Relaxed structures: V2Mn3

In V2Mn3, a fraction x of the Mn atoms was replaced by Os. Every composition used one cell of 10 atoms with 6 of these sites, and the atoms and the lattice relaxed.

V2Mn3 (Fmmm), relaxed in r2SCAN:
{"group": "Fmmm", "cell": {"a": 4.014, "b": 4.015, "c": 14.181}, "sites": [["Mn", "4a", 0, 0, 0], ["Mn", "8i", 0, 0, 0.1996], ["V", "8i", 0, 0, 0.3992]]}

V2Mn3 (Fmmm), relaxed in PBEsol:
{"group": "Fmmm", "cell": {"a": 3.993, "b": 3.994, "c": 14.093}, "sites": [["Mn", "4a", 0, 0, 0], ["Mn", "8i", 0, 0, 0.1991], ["V", "8i", 0, 0, 0.3992]]}

V2Mn3 (Fmmm), relaxed in HSE06:
{"group": "Fmmm", "cell": {"a": 4.001, "b": 4.003, "c": 14.126}, "sites": [["Mn", "4a", 0, 0, 0], ["Mn", "8i", 0, 0, 0.2001], ["V", "8i", 0, 0, 0.3992]]}

V4Mn5Os (Cmmm), spin-polarized, relaxed in PBEsol:
{"group": "Cmmm", "cell": {"a": 4.051, "b": 14.279, "c": 4.051}, "sites": [["Mn", "2c", 0, 0.5, 0.5], ["Mn", "4i", 0, 0.1991, 0], ["Mn", "4j", 0, 0.3017, 0.5], ["Os", "2a", 0, 0, 0], ["V", "4i", 0, 0.3946, 0], ["V", "4j", 0, 0.1055, 0.5]]}

V2MnOs2 (I4mm), relaxed in r2SCAN:
{"group": "I4mm", "cell": {"a": 2.947, "c": 14.942}, "sites": [["Mn", "2a", 0, 0, 0.8102], ["Os", "2a", 0, 0, 0.1979], ["Os", "2a", 0, 0, 0.9977], ["V", "2a", 0, 0, 0.3918], ["V", "2a", 0, 0, 0.6024]]}

V2MnOs2 (I4mm), relaxed in PBEsol:
{"group": "I4mm", "cell": {"a": 2.931, "c": 14.88}, "sites": [["Mn", "2a", 0, 0, 0.8107], ["Os", "2a", 0, 0, 0.1986], ["Os", "2a", 0, 0, 0.9972], ["V", "2a", 0, 0, 0.3915], ["V", "2a", 0, 0, 0.602]]}

V2MnOs2 (I4mm), relaxed in HSE06:
{"group": "I4mm", "cell": {"a": 2.936, "c": 14.923}, "sites": [["Mn", "2a", 0, 0, 0.8106], ["Os", "2a", 0, 0, 0.196], ["Os", "2a", 0, 0, 0.9985], ["V", "2a", 0, 0, 0.3919], ["V", "2a", 0, 0, 0.603]]}

V4MnOs5 (Amm2), relaxed in PBEsol:
{"group": "Amm2", "cell": {"a": 4.189, "b": 4.189, "c": 15.078}, "sites": [["Mn", "2b", 0.5, 0, 0.3132], ["Os", "2a", 0, 0, 0.1936], ["Os", "2a", 0, 0, 0.8105], ["Os", "2a", 0, 0, 0.9993], ["Os", "2b", 0.5, 0, 0.4981], ["Os", "2b", 0.5, 0, 0.6937], ["V", "2a", 0, 0, 0.3949], ["V", "2a", 0, 0, 0.6008], ["V", "2b", 0.5, 0, 0.101], ["V", "2b", 0.5, 0, 0.8948]]}
